Relaxed structures: SrHfTa2O8

Biaxial strain was applied to SrHfTa2O8 in the (001) plane. Positive strain is tensile. Indices refer to the conventional cell of the ordered crystal (Cm). The atoms and the rest of the lattice relaxed, so that the only stress is the imposed one.

SrHfTa2O8 (Cm), -1.5% biaxial strain in the (001) plane, relaxed in PBEsol (VASP):
{"group": "Cm", "cell": {"a": 14.854, "b": 3.807, "c": 5.587, "beta": 95.31}, "sites": [["Hf", "2a", 0.2969, 0.5, 0.3133], ["O", "2a", 0.0317, 0.5, 0.6149], ["O", "2a", 0.0934, 0, 0.3093], ["O", "2a", 0.1856, 0.5, 0.086], ["O", "2a", 0.2055, 0.5, 0.5403], ["O", "2a", 0.3155, 0, 0.9671], ["O", "2a", 0.3338, 0, 0.4266], ["O", "2a", 0.3994, 0.5, 0.6743], ["O", "2a", 0.4909, 0, 0.0567], ["Sr", "2a", 0.1539, 0, 0.8015], ["Ta", "2a", 0.085, 0.5, 0.3137], ["Ta", "2a", 0.4083, 0, 0.7632]]}

SrHfTa2O8 (Cm), -0.75% biaxial strain in the (001) plane, relaxed in PBEsol (VASP):
{"group": "Cm", "cell": {"a": 14.967, "b": 3.836, "c": 5.586, "beta": 95.94}, "sites": [["Hf", "2a", 0.2959, 0.5, 0.3222], ["O", "2a", 0.031, 0.5, 0.6102], ["O", "2a", 0.0938, 0, 0.3082], ["O", "2a", 0.1861, 0.5, 0.0892], ["O", "2a", 0.205, 0.5, 0.5454], ["O", "2a", 0.316, 0, 0.9591], ["O", "2a", 0.3326, 0, 0.4252], ["O", "2a", 0.3996, 0.5, 0.6723], ["O", "2a", 0.4919, 0, 0.0539], ["Sr", "2a", 0.1543, 0, 0.805], ["Ta", "2a", 0.0854, 0.5, 0.3143], ["Ta", "2a", 0.4085, 0, 0.7618]]}

SrHfTa2O8 (Cm), +0.75% biaxial strain in the (001) plane, relaxed in PBEsol (VASP):
{"group": "Cm", "cell": {"a": 15.193, "b": 3.894, "c": 5.609, "beta": 97.4}, "sites": [["Hf", "2a", 0.2935, 0.5, 0.3428], ["O", "2a", 0.0292, 0.5, 0.5988], ["O", "2a", 0.0945, 0, 0.3086], ["O", "2a", 0.1869, 0.5, 0.0971], ["O", "2a", 0.2036, 0.5, 0.5567], ["O", "2a", 0.317, 0, 0.9394], ["O", "2a", 0.3306, 0, 0.4202], ["O", "2a", 0.4, 0.5, 0.6699], ["O", "2a", 0.4943, 0, 0.0467], ["Sr", "2a", 0.1553, 0, 0.813], ["Ta", "2a", 0.0858, 0.5, 0.3156], ["Ta", "2a", 0.4091, 0, 0.7582]]}

SrHfTa2O8 (Cm), +1.5% biaxial strain in the (001) plane, relaxed in PBEsol (VASP):
{"group": "Cm", "cell": {"a": 15.305, "b": 3.923, "c": 5.617, "beta": 97.99}, "sites": [["Hf", "2a", 0.2924, 0.5, 0.3518], ["O", "2a", 0.0279, 0.5, 0.5924], ["O", "2a", 0.0949, 0, 0.3088], ["O", "2a", 0.1874, 0.5, 0.1003], ["O", "2a", 0.2027, 0.5, 0.5615], ["O", "2a", 0.3178, 0, 0.9323], ["O", "2a", 0.3292, 0, 0.4188], ["O", "2a", 0.4002, 0.5, 0.6695], ["O", "2a", 0.4956, 0, 0.0428], ["Sr", "2a", 0.1565, 0, 0.8167], ["Ta", "2a", 0.086, 0.5, 0.3158], ["Ta", "2a", 0.4094, 0, 0.7562]]}

SrHfTa2O8 (Cm), +1.5% biaxial strain in the (001) plane, other dimensions held, relaxed in PBEsol (VASP):
{"group": "Cm", "cell": {"a": 15.306, "b": 3.923, "c": 5.596, "beta": 96.74}, "sites": [["Hf", "2a", 0.2929, 0.5, 0.349], ["O", "2a", 0.0268, 0.5, 0.5902], ["O", "2a", 0.0948, 0, 0.3025], ["O", "2a", 0.1889, 0.5, 0.0987], ["O", "2a", 0.2014, 0.5, 0.5586], ["O", "2a", 0.3188, 0, 0.9448], ["O", "2a", 0.3282, 0, 0.4264], ["O", "2a", 0.3991, 0.5, 0.6704], ["O", "2a", 0.4959, 0, 0.0416], ["Sr", "2a", 0.1582, 0, 0.816], ["Ta", "2a", 0.0857, 0.5, 0.311], ["Ta", "2a", 0.4093, 0, 0.7575]]}
